Crystal record: LuCuPF (R3m)

LuCuPF was derived from LuAgNF (R3m; itself made from SrO by substitution) by replacing N by P, then replacing Ag by Cu.

Method
The geometry is from PBE (VASP, 520 eV cutoff) under symmetry constraints. Values from the machine-learned potential PET-MAD-S 1.6 follow a separate relaxation.

Computing times, on virtual CPUs of a shared server
Method | k-points | One run
PBE (VASP) | 11×11×11 | 3.2 min on 1 CPU
PET-MAD-S 1.6 | n/a | under 1 s on 1 CPU
One run is the wall time to compute the 4-atom cell from scratch, at fixed geometry with those k-points, plus any analysis of its bands, orbitals and charges, which differs between methods.

The formation energy's elemental references include orthorhombic P. PBE (VASP): With the Lu_3 pseudopotential, Lu's bonds to O and F come out up to about 1% shorter than in all-electron runs with the same functional, and volumes up to 4% smaller.

Structure
The crystal is trigonal (R3m). Its primitive cell in POSCAR format:
LuCuPF
1.0
3.9325 0 0
-1.9663 -3.4056 0
0 2.2704 -4.6758
P F Cu Lu
1 1 1 1
Direct
0.0267 0.0535 0.0802
0.5289 0.0579 0.5868
0.7107 0.4213 0.132
0.2337 0.4674 0.7011

Lu has 3 F at 2.33 Å; Cu has 3 P at 2.28 Å.

Properties
Method | Band gap (eV) | Formation energy (eV/atom) | Volume per atom (Å³) | Bulk modulus (GPa)
PBE | 0.17 | −1.703 | 15.66 | n/a
PET-MAD-S 1.6 | n/a | −1.891 | 15.14 | 106

Stability
At 0 K, PET-MAD-S 1.6 finds no imaginary vibration in a supercell of 32 atoms.